Computed properties of Zr3Pd4Si4 (Immm)

The starting structure is a calculated one from the Alexandria database (agm005700089).

Structure relaxed by r2SCAN in our DFT code. Relaxed separately: the hybrid HSE06 (our DFT code) and the machine-learned potential MACE-MPA-0.

Computing times, on virtual CPUs of a shared AMD EPYC server
Method | k-points | One run
r2SCAN (our DFT code) | 8×8×8 | 2.5 min on 1 CPU
r2SCAN (VASP) | 8×8×8 | not given
OFR2 (VASP) | 8×8×8 | not given
r2SCAN+rVV10 (our DFT code) | 8×8×8 | 86 s on 1 CPU
HSE12 (our DFT code) | 8×8×8 | 63 s on 16 CPUs
HSE06 (our DFT code) | 8×8×8 | 61 s on 16 CPUs
MACE-MPA-0 | n/a | under 1 s on 1 CPU
One run is the wall time to compute the 11-atom cell from scratch, at fixed geometry with those k-points, plus any analysis of its bands, orbitals and charges, which differs between methods.

Property | r2SCAN | HSE06 | MACE-MPA-0
Formation energy (eV/atom) | −0.945 | −1.054 | −0.885
Volume per atom (Å³) | 16.14 | 16.02 | 16.31
Bulk modulus (GPa) | n/a | n/a | 162

It has no band gap in r2SCAN. It has none in HSE12 or HSE06 either.

At 0 K, MACE-MPA-0 finds no imaginary vibration in a supercell of 44 atoms.

data_Zr3Pd4Si4
_symmetry_space_group_name_H-M 'Immm'
_symmetry_Int_Tables_number 71
_cell_length_a 3.99
_cell_length_b 6.781
_cell_length_c 13.124
_cell_angle_alpha 90
_cell_angle_beta 90
_cell_angle_gamma 90
loop_
_atom_site_label
_atom_site_fract_x
_atom_site_fract_y
_atom_site_fract_z
Si1 0 0.1858 0.5
Si2 0 0 0.214
Zr1 0 0 0
Zr2 0 0.5 0.1218
Pd1 0 0.2966 0.3259